Crystal record: NiCdO4 (Amm2)

The starting structure is that of CuO2 (Cmcm), with Cu replaced by equal parts of Ni and Cd in one ordered arrangement.

Structure relaxed by rev-vdW-DF2 in the program VASP.

Computing times, on virtual CPUs of a shared server
Method | k-points | One run
rev-vdW-DF2 (VASP) | 11×14×14 | 3.9 min on 16 CPUs
One run is the wall time to compute the 6-atom cell from scratch, at fixed geometry with those k-points, plus any analysis of its bands, orbitals and charges, which differs between methods.

A machine-learned potential finds that this structure, once disturbed, distorts and gains at least 224 meV per atom. The density of states is a broadened average over interpolated bands, and can be 20% or more from the value at the Fermi level itself. rev-vdW-DF2 often misses the gap of magnetic compounds like this one. The spins were started parallel, and another order may lie lower.

Property | rev-vdW-DF2
Formation energy (eV/atom) | −0.464
Spin moment per atom (μB) | 0.04
Volume per atom (Å³) | 10.72
Density of states at E_F (states/eV per atom) | 0.51

It has no band gap in rev-vdW-DF2, and the states at the Fermi level are mainly O p and Ni d. Local-orbital LDA in the program SIESTA disagrees on the formation energy, giving −0.687 eV/atom.

Orthorhombic, Amm2 (No. 38), with a = 3.699 Å, b = 3.035 Å, c = 11.458 Å
O 2a (0, 0, 0.4552), 2b (1/2, 0, 0.5023), 2a (0, 0, 0.2433), 2b (1/2, 0, 0.8095)
Ni 2a (0, 0, 0.8473)
Cd 2b (1/2, 0, 0.1425)